Relaxed structures from a DFT study of InGaZnO4 (R3m) with Zr on 6.25% of the Zn sites (7.7×10²⁰ cm⁻³); crystal with Ga and Zn in separate layers, periodic array of neutral dopants, at the undoped r2SCAN lattice

They can include metastable forms, forms that only their symmetry keeps from distorting, and reference structures, such as a clean host or a free molecule. Many lattices were held, and may come from another functional.

A doped cell (16 Ga, 16 In, 64 O, 15 Zn and 1 Zr atoms), relaxed in r2SCAN on the undoped crystal's lattice:
112
Lattice="-6.6213 3.8228 8.5883 6.6213 3.8228 8.5883 0 7.6456 -8.5883" pbc="T T T"
O 0 7.66 -6.067
O 0 3.835 -4.114
O -1.645 6.684 -4.114
O 1.645 6.684 -4.114
O -3.291 9.567 -4.108
O 0 9.607 -4.131
O 3.291 9.567 -4.108
In 0 7.687 -3.129
O 0 5.734 -1.981
O -1.636 8.58 -1.989
O 1.636 8.58 -1.989
Zr 0 5.734 0.01
Zn -1.716 8.671 -0.035
Zn 1.716 8.671 -0.035
O 0 1.914 0.538
O -1.673 4.768 0.489
O 1.673 4.768 0.489
O -3.308 7.644 0.538
O 3.308 7.644 0.538
O 0 7.666 0.489
O -4.971 10.51 0.551
O -1.661 10.528 0.56
O 1.661 10.528 0.56
O 4.971 10.51 0.551
O 0 5.734 2.349
Ga 0 1.926 2.511
O -1.661 2.89 2.462
O 1.661 2.89 2.462
O -3.294 5.718 2.462
O 3.294 5.718 2.462
Ga -3.298 7.638 2.511
Ga 3.298 7.638 2.511
O -4.954 8.594 2.521
O -1.633 8.594 2.462
O 1.633 8.594 2.462
O 4.954 8.594 2.521
Ga -4.967 10.512 2.513
Ga -1.655 10.518 2.534
Ga 1.655 10.518 2.534
Ga 4.967 10.512 2.513
O -3.314 11.467 2.519
O 0 11.468 2.512
O 3.314 11.467 2.519
Ga -1.682 4.763 2.619
Ga 1.682 4.763 2.619
Ga 0 7.677 2.619
O -4.948 4.791 4.48
O -1.62 4.799 4.513
O 1.62 4.799 4.513
O 4.948 4.791 4.48
O -3.267 7.621 4.457
O 0 7.605 4.513
O 3.267 7.621 4.457
O -1.657 10.491 4.48
O 1.657 10.491 4.48
O 0 13.38 4.483
In -4.93 8.581 5.46
In 4.93 8.581 5.46
In -3.309 11.469 5.54
In 0 11.468 5.548
In 3.309 11.469 5.54
In -1.655 2.869 5.581
In 1.655 2.869 5.581
In -3.309 5.733 5.581
In 3.309 5.733 5.581
In -1.654 8.6 5.581
In 1.654 8.6 5.581
In 0 5.734 5.667
O -3.312 3.822 6.617
O 0 3.804 6.644
O 3.312 3.822 6.617
O -4.975 6.718 6.6
O -1.672 6.699 6.644
O 1.672 6.699 6.644
O 4.975 6.718 6.6
O -3.339 9.551 6.6
O 0 9.559 6.617
O 3.339 9.551 6.6
O -1.662 12.42 6.602
O 1.662 12.42 6.602
Zn -3.318 3.819 8.581
Zn 0 3.832 8.607
Zn 3.318 3.819 8.581
Zn -4.936 6.603 8.553
Zn 4.936 6.603 8.553
Zn -1.648 6.686 8.607
Zn 1.648 6.686 8.607
Zn -3.22 9.575 8.553
Zn 0 9.566 8.581
Zn 3.22 9.575 8.553
Zn -1.644 12.431 8.564
Zn 1.644 12.431 8.564
Zn 0 15.278 8.564
O -3.3 5.722 9.148
O 3.3 5.722 9.148
O -1.64 8.598 9.148
O 1.64 8.598 9.148
O 0 11.474 9.14
O 0 5.734 9.152
Ga -3.306 5.731 11.123
Ga 0 5.734 11.124
Ga 3.306 5.731 11.123
O -1.656 6.69 11.1
O 1.656 6.69 11.1
Ga -1.651 8.599 11.123
Ga 1.651 8.599 11.123
O 0 9.561 11.107
Ga 0 11.47 11.101
In -1.656 6.69 14.136
In 1.656 6.69 14.136
In 0 9.555 14.129
O 0 7.653 15.19
